Relaxed structures: CaY3Al8

In CaY3Al8, every Al atom was replaced by Zn, Ga or In. Each began in the structure of CaY3Al8, and the atoms and the lattice relaxed within its symmetry.

CaY3Zn8 (R3m), relaxed in PBEsol (VASP):
{"group": "R3m", "cell": {"a": 5.387, "c": 26.396}, "sites": [["Ca", "3a", 0, 0, 0.9988], ["Y", "3a", 0, 0, 0.1236], ["Y", "3a", 0, 0, 0.5007], ["Y", "3a", 0, 0, 0.6258], ["Zn", "3a", 0, 0, 0.3118], ["Zn", "3a", 0, 0, 0.8123], ["Zn", "9b", 0.1668, 0.3337, 0.3963], ["Zn", "9b", 0.1679, 0.3357, 0.8949]]}

CaY3Ga8 (R3m), relaxed in PBEsol (VASP):
{"group": "R3m", "cell": {"a": 5.459, "c": 26.609}, "sites": [["Ca", "3a", 0, 0, 0.9997], ["Ga", "3a", 0, 0, 0.3123], ["Ga", "3a", 0, 0, 0.8121], ["Ga", "9b", 0.0012, 0.5006, 0.0632], ["Ga", "9b", 0.1674, 0.3348, 0.8946], ["Y", "3a", 0, 0, 0.1238], ["Y", "3a", 0, 0, 0.4995], ["Y", "3a", 0, 0, 0.6258]]}

CaY3In8 (R3m), relaxed in PBEsol (VASP):
{"group": "R3m", "cell": {"a": 5.95, "c": 29.002}, "sites": [["Ca", "3a", 0, 0, 0.9999], ["In", "3a", 0, 0, 0.3122], ["In", "3a", 0, 0, 0.8122], ["In", "9b", 0.0008, 0.5004, 0.063], ["In", "9b", 0.1672, 0.3344, 0.8948], ["Y", "3a", 0, 0, 0.125], ["Y", "3a", 0, 0, 0.4995], ["Y", "3a", 0, 0, 0.6245]]}

CaY3Zn8 (R3m), held on the lattice of CaY3Al8, relaxed in r2SCAN (VASP):
{"group": "R3m", "cell": {"a": 5.575, "c": 27.221}, "sites": [["Ca", "3a", 0, 0, 0.9988], ["Y", "3a", 0, 0, 0.1236], ["Y", "3a", 0, 0, 0.5006], ["Y", "3a", 0, 0, 0.6259], ["Zn", "3a", 0, 0, 0.3117], ["Zn", "3a", 0, 0, 0.8123], ["Zn", "9b", 0.1669, 0.3338, 0.3967], ["Zn", "9b", 0.1684, 0.3368, 0.8946]]}

CaY3Zn8 (R3m), held on the lattice of CaY3Al8, relaxed in PBEsol (VASP):
{"group": "R3m", "cell": {"a": 5.546, "c": 27.077}, "sites": [["Ca", "3a", 0, 0, 0.9987], ["Y", "3a", 0, 0, 0.1236], ["Y", "3a", 0, 0, 0.5008], ["Y", "3a", 0, 0, 0.6258], ["Zn", "3a", 0, 0, 0.3115], ["Zn", "3a", 0, 0, 0.8125], ["Zn", "9b", 0.1669, 0.3337, 0.3969], ["Zn", "9b", 0.1684, 0.3368, 0.8944]]}
